IrCuAl6 (P4/mmm)

IrCuAl6 was built from AgCuAl6 (P4/mmm; itself made from AgAl3 by substitution) by replacing Ag by Ir.

The geometry is from r2SCAN (our DFT code, 500 eV cutoff) under symmetry constraints. Values from PBEsol (our DFT code) and the machine-learned potential MACE-MPA-0 follow a separate relaxation.

Computing times, on virtual CPUs of a shared Intel Xeon server
Method | k-points | One run
r2SCAN (our DFT code) | 6×6×9 | 66 s on 1 CPU
PBEsol (our DFT code) | 6×6×9 | 24 s on 1 CPU
OFR2 (VASP) | 6×6×9 | not given
rSCAN (GPAW) | 6×6×9 | not given
HSE06 (our DFT code) | 5×5×7 | 71 s on 2 CPUs
HISS+SOC (our DFT code) | 5×5×7 | 2.3 min on 8 CPUs
MACE-MPA-0 | n/a | under 1 s on 1 CPU
One run is the wall time to compute the 8-atom cell from scratch, at fixed geometry with those k-points, plus any analysis of its bands, orbitals and charges, which differs between methods.

The resistivity is only the part that phonons cause in a perfect, ordered crystal, by the Boltzmann equation with harmonic phonons and no thermal expansion. In tests, half of 74 compounds measured 1.1 to 2 times r2SCAN's value, or 1.2 to 2.1 times PBEsol's, in part from their defects. A quarter measured more, carbides often several times as much, and a few about a third less than was computed. Spin-orbit coupling is left out, and can matter with Ir: in tests with Ta, W, Re, Ir and Pt, leaving it out put the resistivity 4 to 36% low. The mean over directions is the inverse of the mean conductivity, and is near a polycrystal's value.

The crystal is tetragonal (P4/mmm). Its primitive cell in fractional coordinates:
a, b, c = 5.438, 5.438, 3.888 Å; α, β, γ = 90°, 90°, 90°
Al 0.5 0 0
Al 0.7484 0.2516 0.5
Al 0.7484 0.7484 0.5
Al 0 0.5 0
Al 0.2516 0.7484 0.5
Al 0.2516 0.2516 0.5
Cu 0.5 0.5 0
Ir 0 0 0

Property | r2SCAN | PBEsol | MACE-MPA-0
Formation energy (eV/atom) | −0.289 | −0.254 | −0.267
Volume per atom (Å³) | 14.37 | 14.39 | 14.48
Resistivity from phonons at 300 K (mean over directions), in μΩ cm | 12.1 | 13.8 | n/a
Bulk modulus (GPa) | n/a | 132 | 128

It has no band gap in r2SCAN. It has none in HSE06 or HISS+SOC either.

At 0 K, r2SCAN finds no imaginary vibration in a supercell of 96 atoms.